Relaxed structures: W3Se5S

In a sheet of W3Se5S, one Se atom in 20 (site 2 of 3) was replaced by Br or Sb. All runs used one cell of 36 atoms, in which the atoms and the in-plane lattice relaxed.

Br substituting for Se (site 2 of 3) in a sheet of W3Se5S, 1 in 20, spin-polarized, relaxed in PBEsol (GPAW):
36
Lattice="9.7246 -5.6145 0 0 11.229 0 0 0 16.3184" pbc="T T F"
Se 8.114 -4.669 6.445
Se 9.721 -1.885 6.445
Se 4.852 0.946 6.445
Se 8.104 0.936 6.443
Se 3.245 3.729 6.445
Se 4.862 6.55 6.443
Se 0.014 9.361 6.445
Se 3.228 9.361 6.445
S 6.473 -1.866 6.615
S 1.621 0.936 6.626
S 6.493 3.749 6.615
S 1.621 6.539 6.615
W 6.483 -3.718 8.133
W 1.621 -0.916 8.137
W 4.864 -0.937 8.135
W 8.082 -0.949 8.133
W 0.017 1.861 8.137
W 3.224 1.861 8.137
W 6.483 1.897 8.133
W 1.621 4.681 8.135
W 4.884 4.666 8.133
W 8.102 4.678 8.135
W 0.022 7.474 8.133
W 3.22 7.474 8.133
Se 6.472 -1.865 9.847
Se 9.72 -1.865 9.822
Se 4.871 0.936 9.822
Se 8.104 0.936 9.812
Se 3.246 3.75 9.822
Se 6.494 3.75 9.847
Se 9.721 3.736 9.822
Se 1.621 6.537 9.847
Se 4.862 6.55 9.812
Se 8.096 6.551 9.822
Se 3.245 9.35 9.822
Br 1.621 0.936 9.99

Sb substituting for Se (site 2 of 3) in a sheet of W3Se5S, 1 in 20, relaxed in PBEsol (GPAW):
36
Lattice="9.7468 -5.6273 0 0 11.2547 0 0 0 16.3184" pbc="T T F"
Se 8.123 -4.686 6.445
Se 9.744 -1.878 6.445
Se 4.873 0.942 6.445
Se 8.122 0.938 6.442
Se 3.252 3.75 6.445
Se 4.873 6.565 6.442
Se 0.003 9.377 6.445
Se 3.246 9.377 6.445
S 6.493 -1.873 6.616
S 1.624 0.938 6.623
S 6.502 3.754 6.616
S 1.624 6.56 6.616
W 6.495 -3.731 8.128
W 1.624 -0.904 8.132
W 4.884 -0.944 8.13
W 8.103 -0.946 8.128
W 0.029 1.859 8.132
W 3.22 1.859 8.132
W 6.5 1.896 8.128
W 1.624 4.702 8.13
W 4.893 4.681 8.128
W 8.112 4.683 8.13
W 0.017 7.491 8.128
W 3.232 7.491 8.128
Se 8.125 -4.689 9.805
Se 3.247 -1.874 9.805
Se 6.494 -1.874 9.84
Se 4.871 0.939 9.805
Se 8.122 0.938 9.805
Se 0.001 3.749 9.805
Se 3.248 3.749 9.805
Se 6.502 3.754 9.84
Se 1.624 6.561 9.84
Se 4.873 6.565 9.805
Se 0.002 9.381 9.805
Sb 1.624 0.938 10.189
